Relaxed structures: Nb3Sn

The amount of Na in Nb3Sn was varied, by putting it in place of one Sn atom in cells of 32 and 16 atoms. In each cell the atoms and the lattice relaxed.

Nb3Sn (Pm-3n), relaxed in vdW-DF3-opt1 (Quantum ESPRESSO):
{"group": "Pm-3n", "cell": {"a": 5.275}, "sites": [["Nb", "6c", 0, 0.5, 0.25], ["Sn", "2a", 0, 0, 0]]}

Na substituting for Sn in Nb3Sn (Pm-3n), 12.5% Na, relaxed in r2SCAN (our DFT code):
{"group": "Im-3", "cell": {"a": 10.615}, "sites": [["Na", "2a", 0, 0, 0], ["Nb", "24g", 0, 0.2499, 0.3741], ["Nb", "24g", 0, 0.2547, 0.1254], ["Sn", "6b", 0, 0, 0.5], ["Sn", "8c", 0.25, 0.25, 0.25]]}

Na substituting for Sn in Nb3Sn (Pm-3n), 12.5% Na, relaxed in PBEsol (our DFT code):
{"group": "Im-3", "cell": {"a": 10.523}, "sites": [["Na", "2a", 0, 0, 0], ["Nb", "24g", 0, 0.2498, 0.3735], ["Nb", "24g", 0, 0.2543, 0.1258], ["Sn", "6b", 0, 0, 0.5], ["Sn", "8c", 0.25, 0.25, 0.25]]}

Na substituting for Sn in Nb3Sn (Pm-3n), 12.5% Na, relaxed in HSE06 (our DFT code):
{"group": "Im-3", "cell": {"a": 10.576}, "sites": [["Na", "2a", 0, 0, 0], ["Nb", "24g", 0, 0.2486, 0.3742], ["Nb", "24g", 0, 0.2579, 0.1237], ["Sn", "6b", 0, 0, 0.5], ["Sn", "8c", 0.25, 0.25, 0.25]]}

Na substituting for Sn in Nb3Sn (Pm-3n), 12.5% Na, relaxed in HSEsol (our DFT code):
{"group": "Im-3", "cell": {"a": 10.499}, "sites": [["Na", "2a", 0, 0, 0], ["Nb", "24g", 0, 0.2489, 0.3743], ["Nb", "24g", 0, 0.2574, 0.1234], ["Sn", "6b", 0, 0, 0.5], ["Sn", "8c", 0.25, 0.25, 0.25]]}

Na substituting for Sn in Nb3Sn (Pm-3n), 25% Na, relaxed in r2SCAN (our DFT code):
{"group": "Fm-3", "cell": {"a": 10.623}, "sites": [["Na", "4a", 0, 0, 0], ["Nb", "48h", 0, 0.1261, 0.255], ["Sn", "4b", 0, 0, 0.5], ["Sn", "8c", 0.25, 0.25, 0.25]]}

Na substituting for Sn in Nb3Sn (Pm-3n), 25% Na, relaxed in PBEsol (our DFT code):
{"group": "Fm-3", "cell": {"a": 10.53}, "sites": [["Na", "4a", 0, 0, 0], ["Nb", "48h", 0, 0.1266, 0.2547], ["Sn", "4b", 0, 0, 0.5], ["Sn", "8c", 0.25, 0.25, 0.25]]}

Na substituting for Sn in Nb3Sn (Pm-3n), 25% Na, relaxed in vdW-DF3-opt1 (Quantum ESPRESSO):
{"group": "Fm-3", "cell": {"a": 10.558}, "sites": [["Na", "4a", 0, 0, 0], ["Nb", "48h", 0, 0.1263, 0.254], ["Sn", "4b", 0, 0, 0.5], ["Sn", "8c", 0.25, 0.25, 0.25]]}

Na substituting for Sn in Nb3Sn (Pm-3n), 25% Na, relaxed in HSE06 (our DFT code):
{"group": "Fm-3", "cell": {"a": 10.588}, "sites": [["Na", "4a", 0, 0, 0], ["Nb", "48h", 0, 0.1248, 0.2571], ["Sn", "4b", 0, 0, 0.5], ["Sn", "8c", 0.25, 0.25, 0.25]]}

Na substituting for Sn in Nb3Sn (Pm-3n), 25% Na, relaxed in HSEsol (our DFT code):
{"group": "Fm-3", "cell": {"a": 10.51}, "sites": [["Na", "4a", 0, 0, 0], ["Nb", "48h", 0, 0.1248, 0.2566], ["Sn", "4b", 0, 0, 0.5], ["Sn", "8c", 0.25, 0.25, 0.25]]}
